Relaxed structures: Y6AuAg5

Films of Y6AuAg5 with (001) faces were cut to different thicknesses. Each has the bulk's composition, and bare surfaces. Indices refer to the conventional cell of the ordered crystal (P2/m). On the cubic axes of the simpler crystal in which Ag and Au aren't told apart, (001) is of the type {110}. The in-plane lattice was held at the bulk's, and all atoms relaxed.

The (001) surface of Y6AuAg5 (P2/m), 7.6 Å film, relaxed in r2SCAN:
12
Lattice="5.1308 0 0 0 7.1771 0 0 0 18.1903" pbc="T T F"
Y 5.109 1.816 6.578
Ag 2.544 3.589 6.623
Y 5.109 5.361 6.578
Ag 2.544 0 6.75
Ag 5.109 0 9.095
Y 2.544 1.831 9.095
Au 5.109 3.589 9.095
Y 2.544 5.346 9.095
Ag 2.544 0 11.441
Y 5.109 1.816 11.612
Ag 2.544 3.589 11.567
Y 5.109 5.361 11.612

The (001) surface of Y6AuAg5 (P2/m), 7.6 Å film, relaxed in PBEsol:
12
Lattice="5.076 0 0 0 7.0859 0 0 0 18.1903" pbc="T T F"
Y 5.055 1.791 6.595
Y 5.055 5.295 6.595
Ag 2.517 3.543 6.658
Ag 2.517 0 6.768
Ag 5.055 0 9.095
Y 2.517 1.804 9.095
Au 5.055 3.543 9.095
Y 2.517 5.282 9.095
Ag 2.517 0 11.422
Ag 2.517 3.543 11.533
Y 5.055 1.791 11.595
Y 5.055 5.295 11.595

The (001) surface of Y6AuAg5 (P2/m), 15.2 Å film, relaxed in r2SCAN:
24
Lattice="5.1308 0 0 0 7.1771 0 0 0 25.7765" pbc="T T F"
Y 5.099 1.819 6.469
Y 5.099 5.358 6.469
Ag 2.533 3.589 6.607
Ag 2.533 0 6.719
Ag 5.099 0 8.908
Au 5.099 3.589 8.884
Y 2.533 1.829 9.079
Y 2.533 5.348 9.079
Y 5.099 1.803 11.544
Y 5.099 5.374 11.544
Ag 2.533 0 11.698
Ag 2.533 3.589 11.782
Ag 5.099 3.589 13.995
Ag 5.099 0 14.079
Y 2.533 1.803 14.233
Y 2.533 5.374 14.233
Y 5.099 1.829 16.698
Y 5.099 5.348 16.698
Ag 2.533 0 16.869
Au 2.533 3.589 16.892
Ag 5.099 0 19.058
Ag 5.099 3.589 19.17
Y 2.533 1.819 19.307
Y 2.533 5.358 19.307

The (001) surface of Y6AuAg5 (P2/m), 15.2 Å film, relaxed in PBEsol:
24
Lattice="5.076 0 0 0 7.0859 0 0 0 25.7765" pbc="T T F"
Y 5.044 1.791 6.517
Y 5.044 5.295 6.517
Ag 2.506 3.543 6.701
Ag 2.506 0 6.794
Ag 5.044 0 8.927
Au 5.044 3.543 8.902
Y 2.506 1.801 9.131
Y 2.506 5.285 9.131
Y 5.044 1.778 11.548
Y 5.044 5.308 11.548
Ag 2.506 0 11.738
Ag 2.506 3.543 11.804
Ag 5.044 0 14.038
Ag 5.044 3.543 13.973
Y 2.506 1.778 14.229
Y 2.506 5.308 14.229
Y 5.044 1.801 16.645
Y 5.044 5.285 16.645
Ag 2.506 0 16.849
Au 2.506 3.543 16.875
Ag 5.044 0 18.983
Ag 5.044 3.543 19.075
Y 2.506 1.791 19.259
Y 2.506 5.295 19.259

The (001) surface of Y6AuAg5 (P2/m), 22.8 Å film, relaxed in r2SCAN:
36
Lattice="5.1308 0 0 0 7.1771 0 0 0 33.3627" pbc="T T F"
Y 5.089 1.815 6.413
Y 5.089 5.362 6.413
Ag 2.524 3.589 6.551
Ag 2.524 0 6.655
Au 5.089 3.589 8.834
Ag 5.089 0 8.867
Y 2.524 1.826 9.017
Y 2.524 5.351 9.017
Y 5.089 1.801 11.496
Y 5.089 5.376 11.496
Ag 2.523 0 11.599
Ag 2.523 3.589 11.682
Ag 5.088 3.589 14.004
Ag 5.088 0 14.077
Y 2.523 1.798 14.15
Y 2.523 5.379 14.15
Ag 2.523 0 16.681
Y 5.088 1.821 16.681
Au 2.523 3.589 16.681
Y 5.088 5.357 16.681
Y 2.522 1.798 19.213
Y 2.522 5.379 19.213
Ag 5.088 0 19.286
Ag 5.088 3.589 19.359
Ag 2.522 3.589 21.681
Ag 2.522 0 21.764
Y 5.087 1.801 21.867
Y 5.087 5.376 21.867
Y 2.522 1.826 24.346
Y 2.522 5.351 24.346
Ag 5.087 0 24.496
Au 5.087 3.589 24.529
Ag 2.522 0 26.707
Ag 2.522 3.589 26.812
Y 5.087 1.815 26.95
Y 5.087 5.362 26.95

The (001) surface of Y6AuAg5 (P2/m), 22.8 Å film, relaxed in PBEsol:
36
Lattice="5.076 0 0 0 7.0859 0 0 0 33.3627" pbc="T T F"
Y 5.035 1.789 6.508
Y 5.035 5.297 6.508
Ag 2.497 3.543 6.678
Ag 2.497 0 6.767
Ag 5.035 0 8.935
Au 5.035 3.543 8.905
Y 2.497 1.8 9.106
Y 2.497 5.286 9.106
Y 5.035 1.778 11.548
Y 5.035 5.308 11.548
Ag 2.497 0 11.663
Ag 2.497 3.543 11.736
Ag 5.034 3.543 14.034
Ag 5.034 0 14.099
Y 2.496 1.774 14.177
Y 2.496 5.312 14.177
Ag 2.496 0 16.681
Y 5.034 1.795 16.681
Au 2.496 3.543 16.681
Y 5.034 5.291 16.681
Y 2.495 1.774 19.186
Y 2.495 5.312 19.186
Ag 5.033 0 19.264
Ag 5.033 3.543 19.328
Ag 2.495 3.543 21.626
Ag 2.495 0 21.699
Y 5.033 1.778 21.814
Y 5.033 5.308 21.814
Y 2.495 1.8 24.257
Y 2.495 5.286 24.257
Ag 5.033 0 24.428
Au 5.033 3.543 24.458
Ag 2.495 0 26.596
Ag 2.495 3.543 26.685
Y 5.033 1.789 26.855
Y 5.033 5.297 26.855
